Computed properties of As3SbSe3Te3 (Pm)

As3SbSe3Te3 was modelled from Bi3SbSe3Te3 (Pm; itself made from Bi2Te3 by substitution) by replacing Bi by As.

PBE+D3(BJ): plane-wave DFT, gave the structure
r2SCAN+rVV10: meta-GGA DFT, relaxed for itself

Computing times, on virtual CPUs of a shared Intel Xeon (Granite Rapids) server
Method | k-points | One run
PBE+D3(BJ) | 5×8×4 | 3.5 min on 2 CPUs
r2SCAN+rVV10 | 5×8×4 | 3.7 min on 2 CPUs
One run is the wall time to compute the 10-atom cell from scratch, at fixed geometry with those k-points, plus any analysis of its bands, orbitals and charges, which differs between methods.

Spin-orbit coupling is left out of the properties listed below, though the crystal holds Te.

Property | Method and value
Band gap (eV) | PBE+D3(BJ) gives 0.00, r2SCAN+rVV10 gives 0.19
Formation energy (eV/atom) | PBE+D3(BJ) gives −0.071
Volume per atom (Å³) | PBE+D3(BJ) gives 25.85, r2SCAN+rVV10 gives 27.42
Highest TO phonon at Γ (cm⁻¹) | PBE+D3(BJ) gives 213, r2SCAN+rVV10 gives 230

It has no band gap in PBE+D3(BJ).

At 0 K, PBE+D3(BJ) finds no imaginary vibration at the zone centre, though r2SCAN+rVV10 finds it unstable, with imaginary vibration at the zone centre (down to 39i cm⁻¹).

The crystal is monoclinic (Pm). Its primitive cell in fractional coordinates:
a, b, c = 6.941, 3.976, 9.649 Å; α, β, γ = 90°, 103.89°, 90°
Se 0.7832 0 0.3747
Se 0.2218 0 0.6446
Se 0.3 0.5 0.3572
Sb 0.9071 0.5 0.2199
Te 0.0073 0 0.9922
Te 0.4966 0.5 0.0035
Te 0.71 0.5 0.6279
As 0.5766 0 0.7851
As 0.3857 0 0.1912
As 0.1116 0.5 0.8038

Sb has 3 Se at 2.73 to 2.75 and 3 Te at 3.10 to 3.16 Å.